Relaxed structures: Sc2RhZn

One point defect at a time was put into Sc2RhZn: Zn-on-Sc antisite; Sc-on-Zn antisite; Rh vacancy. The perfect cell has 32 atoms. Its lattice was held, and the atoms relaxed.

Sc2RhZn (Fm-3m), relaxed in LDA (VASP):
{"group": "Fm-3m", "cell": {"a": 6.415}, "sites": [["Rh", "4a", 0, 0, 0], ["Sc", "8c", 0.25, 0.25, 0.25], ["Zn", "4b", 0, 0, 0.5]]}

Sc2RhZn (Fm-3m), relaxed in r2SCAN+SOC (our DFT code):
{"group": "Fm-3m", "cell": {"a": 6.536}, "sites": [["Rh", "4a", 0, 0, 0], ["Sc", "8c", 0.25, 0.25, 0.25], ["Zn", "4b", 0, 0, 0.5]]}

Sc2RhZn (Fm-3m), relaxed in optB88-vdW (CP2K):
{"group": "Fm-3m", "cell": {"a": 6.556}, "sites": [["Rh", "4a", 0, 0, 0], ["Sc", "8c", 0.25, 0.25, 0.25], ["Zn", "4b", 0, 0, 0.5]]}

A neutral Zn-on-Sc antisite in Sc2RhZn (Fm-3m), 32-atom cell, relaxed in r2SCAN (our DFT code):
{"group": "F-43m", "cell": {"a": 13.072}, "sites": [["Rh", "16e", 0.1241, 0.1241, 0.6241], ["Rh", "16e", 0.1262, 0.1262, 0.1262], ["Sc", "4b", 0, 0, 0.5], ["Sc", "4c", 0.25, 0.25, 0.25], ["Sc", "4d", 0.25, 0.25, 0.75], ["Sc", "24f", 0, 0, 0.2472], ["Sc", "24g", 0, 0.25, 0.25], ["Zn", "4a", 0, 0, 0], ["Zn", "16e", 0.1192, 0.1192, 0.8808], ["Zn", "16e", 0.1253, 0.1253, 0.3747]]}

A neutral Zn-on-Sc antisite in Sc2RhZn (Fm-3m), 32-atom cell, relaxed in PBEsol (our DFT code):
{"group": "F-43m", "cell": {"a": 12.965}, "sites": [["Rh", "16e", 0.1241, 0.1241, 0.6241], ["Rh", "16e", 0.1264, 0.1264, 0.1264], ["Sc", "4b", 0, 0, 0.5], ["Sc", "4c", 0.25, 0.25, 0.25], ["Sc", "4d", 0.25, 0.25, 0.75], ["Sc", "24f", 0, 0, 0.2473], ["Sc", "24g", 0, 0.25, 0.75], ["Zn", "4a", 0, 0, 0], ["Zn", "16e", 0.1194, 0.1194, 0.8806], ["Zn", "16e", 0.1253, 0.1253, 0.3747]]}

A neutral Zn-on-Sc antisite in Sc2RhZn (Fm-3m), 32-atom cell, relaxed in r2SCAN+SOC (our DFT code):
{"group": "F-43m", "cell": {"a": 13.071}, "sites": [["Rh", "16e", 0.1241, 0.1241, 0.6241], ["Rh", "16e", 0.1262, 0.1262, 0.1262], ["Sc", "4b", 0, 0, 0.5], ["Sc", "4c", 0.25, 0.25, 0.25], ["Sc", "4d", 0.25, 0.25, 0.75], ["Sc", "24f", 0, 0, 0.2472], ["Sc", "24g", 0, 0.25, 0.25], ["Zn", "4a", 0, 0, 0], ["Zn", "16e", 0.1192, 0.1192, 0.8808], ["Zn", "16e", 0.1253, 0.1253, 0.3747]]}

A neutral Sc-on-Zn antisite in Sc2RhZn (Fm-3m), 32-atom cell, relaxed in r2SCAN (our DFT code):
{"group": "Fm-3m", "cell": {"a": 13.072}, "sites": [["Rh", "8c", 0.25, 0.25, 0.25], ["Rh", "24e", 0, 0, 0.2567], ["Sc", "4b", 0, 0, 0.5], ["Sc", "32f", 0.1236, 0.1236, 0.1236], ["Sc", "32f", 0.129, 0.129, 0.371], ["Zn", "4a", 0, 0, 0], ["Zn", "24d", 0, 0.25, 0.25]]}

A neutral Sc-on-Zn antisite in Sc2RhZn (Fm-3m), 32-atom cell, relaxed in PBEsol (our DFT code):
{"group": "Fm-3m", "cell": {"a": 12.965}, "sites": [["Rh", "8c", 0.25, 0.25, 0.25], ["Rh", "24e", 0, 0, 0.256], ["Sc", "4b", 0, 0, 0.5], ["Sc", "32f", 0.1238, 0.1238, 0.1238], ["Sc", "32f", 0.1288, 0.1288, 0.3712], ["Zn", "4a", 0, 0, 0], ["Zn", "24d", 0, 0.25, 0.25]]}

A neutral Sc-on-Zn antisite in Sc2RhZn (Fm-3m), 32-atom cell, relaxed in r2SCAN+SOC (our DFT code):
{"group": "Fm-3m", "cell": {"a": 13.071}, "sites": [["Rh", "8c", 0.25, 0.25, 0.25], ["Rh", "24e", 0, 0, 0.2569], ["Sc", "4b", 0, 0, 0.5], ["Sc", "32f", 0.1236, 0.1236, 0.1236], ["Sc", "32f", 0.1291, 0.1291, 0.3709], ["Zn", "4a", 0, 0, 0], ["Zn", "24d", 0, 0.25, 0.25]]}

A neutral Rh vacancy in Sc2RhZn (Fm-3m), 32-atom cell, relaxed in r2SCAN (our DFT code):
{"group": "Fm-3m", "cell": {"a": 13.072}, "sites": [["Rh", "4b", 0, 0, 0.5], ["Rh", "24d", 0, 0.25, 0.25], ["Sc", "32f", 0.1245, 0.1245, 0.1245], ["Sc", "32f", 0.1259, 0.1259, 0.3741], ["Zn", "8c", 0.25, 0.25, 0.25], ["Zn", "24e", 0, 0, 0.2527]]}

A neutral Rh vacancy in Sc2RhZn (Fm-3m), 32-atom cell, relaxed in PBEsol (our DFT code):
{"group": "Fm-3m", "cell": {"a": 12.965}, "sites": [["Rh", "4b", 0, 0, 0.5], ["Rh", "24d", 0, 0.25, 0.25], ["Sc", "32f", 0.1241, 0.1241, 0.1241], ["Sc", "32f", 0.1259, 0.1259, 0.3741], ["Zn", "8c", 0.25, 0.25, 0.25], ["Zn", "24e", 0, 0, 0.2527]]}

A neutral Rh vacancy in Sc2RhZn (Fm-3m), 32-atom cell, relaxed in LDA (VASP):
{"group": "Fm-3m", "cell": {"a": 12.829}, "sites": [["Rh", "4b", 0, 0, 0.5], ["Rh", "24d", 0, 0.25, 0.25], ["Sc", "32f", 0.1239, 0.1239, 0.1239], ["Sc", "32f", 0.1259, 0.1259, 0.3741], ["Zn", "8c", 0.25, 0.25, 0.25], ["Zn", "24e", 0, 0, 0.2525]]}

A neutral Rh vacancy in Sc2RhZn (Fm-3m), 32-atom cell, relaxed in r2SCAN+SOC (our DFT code):
{"group": "Fm-3m", "cell": {"a": 13.071}, "sites": [["Rh", "4b", 0, 0, 0.5], ["Rh", "24d", 0, 0.25, 0.25], ["Sc", "32f", 0.1245, 0.1245, 0.1245], ["Sc", "32f", 0.1259, 0.1259, 0.3741], ["Zn", "8c", 0.25, 0.25, 0.25], ["Zn", "24e", 0, 0, 0.2528]]}

A neutral Rh vacancy in Sc2RhZn (Fm-3m), 32-atom cell, relaxed in optB88-vdW (CP2K):
{"group": "Fm-3m", "cell": {"a": 13.113}, "sites": [["Rh", "4b", 0, 0, 0.5], ["Rh", "24d", 0, 0.25, 0.25], ["Sc", "32f", 0.1243, 0.1243, 0.1243], ["Sc", "32f", 0.1255, 0.1255, 0.3745], ["Zn", "8c", 0.25, 0.25, 0.25], ["Zn", "24e", 0, 0, 0.2503]]}
